Relaxed structures: RhBiSe

Films of RhBiSe with (001) faces were cut to different thicknesses. Each has the bulk's composition, and bare surfaces. The in-plane lattice was held at the bulk's, and all atoms relaxed.

RhBiSe (P213), relaxed in r2SCAN+D3(BJ)-ATM:
{"group": "P2_13", "cell": {"a": 6.316}, "sites": [["Bi", "4a", 0.1292, 0.6292, 0.8708], ["Rh", "4a", 0.013, 0.013, 0.013], ["Se", "4a", 0.122, 0.878, 0.378]]}

The (001) surface of RhBiSe (P213), 6.3 Å film, relaxed in r2SCAN:
12
Lattice="6.3397 0 0 0 6.3397 0 0 0 17.7792" pbc="T T F"
Bi 3.718 4.282 6.69
Se 4.951 0.765 6.802
Se 1.947 2.269 7.528
Rh 5.901 2.927 7.478
Bi 0.613 5.398 7.812
Rh 3.038 0.208 8.397
Rh 3.302 3.378 9.382
Bi 5.727 2.228 9.967
Se 4.393 5.439 10.251
Rh 0.438 6.097 10.301
Se 1.389 3.935 10.977
Bi 2.622 1.112 11.09

The (001) surface of RhBiSe (P213), 6.3 Å film, relaxed in PBEsol:
12
Lattice="6.2795 0 0 0 6.2795 0 0 0 17.7792" pbc="T T F"
Bi 3.671 4.272 6.679
Se 4.847 0.761 6.816
Se 1.899 2.237 7.536
Rh 5.814 2.877 7.487
Bi 0.596 5.334 7.803
Rh 2.999 0.218 8.447
Rh 3.281 3.358 9.332
Bi 5.683 2.194 9.976
Se 4.38 5.376 10.243
Rh 0.465 6.017 10.292
Se 1.433 3.901 10.963
Bi 2.608 1.132 11.1

The (001) surface of RhBiSe (P213), 9.4 Å film, relaxed in r2SCAN:
18
Lattice="6.3397 0 0 0 6.3397 0 0 0 20.919" pbc="T T F"
Bi 4.071 4.263 6.485
Se 5.501 0.997 6.66
Rh 0.017 3.188 7.354
Rh 3.338 0.204 7.687
Se 2.391 2.529 7.906
Bi 0.822 5.632 8.062
Bi 5.485 2.334 9.677
Se 3.962 5.511 9.733
Rh 3.092 3.279 10.373
Rh 6.262 6.23 10.546
Bi 2.315 0.836 11.242
Se 0.792 3.999 11.186
Bi 3.992 3.877 12.857
Se 5.56 0.641 13.013
Rh 0.168 2.966 13.232
Rh 3.186 6.321 13.565
Se 2.331 2.173 14.259
Bi 0.901 5.246 14.434

The (001) surface of RhBiSe (P213), 9.4 Å film, relaxed in PBEsol:
18
Lattice="6.2795 0 0 0 6.2795 0 0 0 20.919" pbc="T T F"
Bi 4.044 4.376 6.518
Se 5.415 1.102 6.693
Rh 0.033 3.252 7.361
Rh 3.32 0.345 7.801
Se 2.357 2.613 7.917
Bi 0.821 5.674 8.086
Bi 5.427 2.307 9.661
Se 3.944 5.444 9.758
Rh 3.044 3.253 10.339
Rh 6.184 6.166 10.58
Se 0.805 3.975 11.161
Bi 2.287 0.833 11.258
Bi 3.96 3.745 12.833
Se 5.497 0.527 13.002
Rh 0.18 2.795 13.118
Rh 3.172 6.167 13.558
Se 2.275 2.037 14.226
Bi 0.904 5.043 14.401

The (001) surface of RhBiSe (P213), 12.6 Å film, relaxed in r2SCAN:
24
Lattice="6.3397 0 0 0 6.3397 0 0 0 24.0588" pbc="T T F"
Bi 4.107 4.146 6.459
Se 5.572 0.903 6.615
Rh 0.066 3.101 7.333
Rh 3.385 0.099 7.602
Se 2.44 2.444 7.937
Bi 0.869 5.549 8.058
Bi 5.515 2.279 9.648
Se 3.971 5.468 9.687
Rh 3.093 3.207 10.346
Rh 6.294 6.193 10.523
Bi 2.375 0.759 11.247
Se 0.785 3.89 11.207
Bi 3.964 3.929 12.811
Se 5.555 0.72 12.852
Rh 0.046 3.023 13.536
Rh 3.247 0.037 13.713
Se 2.369 2.298 14.372
Bi 0.824 5.449 14.411
Bi 5.47 2.379 16.001
Se 3.9 5.614 16.122
Rh 2.955 3.269 16.457
Rh 6.274 6.271 16.725
Se 0.768 4.073 17.444
Bi 2.232 0.976 17.6

The (001) surface of RhBiSe (P213), 12.6 Å film, relaxed in PBEsol:
24
Lattice="6.2795 0 0 0 6.2795 0 0 0 24.0588" pbc="T T F"
Bi 4.085 4.165 6.51
Se 5.496 0.93 6.669
Rh 0.08 3.089 7.365
Rh 3.362 0.157 7.684
Se 2.404 2.445 7.966
Bi 0.87 5.515 8.101
Bi 5.447 2.213 9.654
Se 3.949 5.372 9.713
Rh 3.04 3.16 10.34
Rh 6.216 6.085 10.568
Se 0.78 3.822 11.219
Bi 2.35 0.725 11.263
Se 5.5 0.682 12.84
Bi 3.93 3.865 12.796
Rh 0.064 2.946 13.491
Rh 3.239 0.02 13.719
Se 2.331 2.232 14.346
Bi 0.832 5.353 14.404
Bi 5.409 2.375 15.958
Se 3.875 5.584 16.093
Rh 2.918 3.296 16.375
Rh 6.199 6.228 16.693
Se 0.783 4.07 17.39
Bi 2.194 1.025 17.549

The (001) surface of RhBiSe (P213), 12.6 Å film, relaxed in r2SCAN+D3(BJ)-ATM:
24
Lattice="6.3156 0 0 0 6.3156 0 0 0 24.0588" pbc="T T F"
Bi 4.088 4.129 6.466
Se 5.555 0.896 6.618
Rh 0.069 3.09 7.343
Rh 3.373 0.101 7.612
Se 2.432 2.435 7.955
Bi 0.867 5.529 8.072
Bi 5.494 2.271 9.654
Se 3.956 5.447 9.694
Rh 3.079 3.196 10.351
Rh 6.267 6.169 10.531
Se 0.782 3.875 11.211
Bi 2.366 0.757 11.251
Se 5.534 0.718 12.848
Bi 3.95 3.915 12.808
Rh 0.048 3.011 13.528
Rh 3.236 0.038 13.708
Se 2.36 2.289 14.365
Bi 0.821 5.428 14.405
Bi 5.449 2.371 15.987
Se 3.884 5.592 16.104
Rh 2.942 3.259 16.447
Rh 6.246 6.247 16.716
Se 0.76 4.054 17.441
Bi 2.228 0.971 17.593
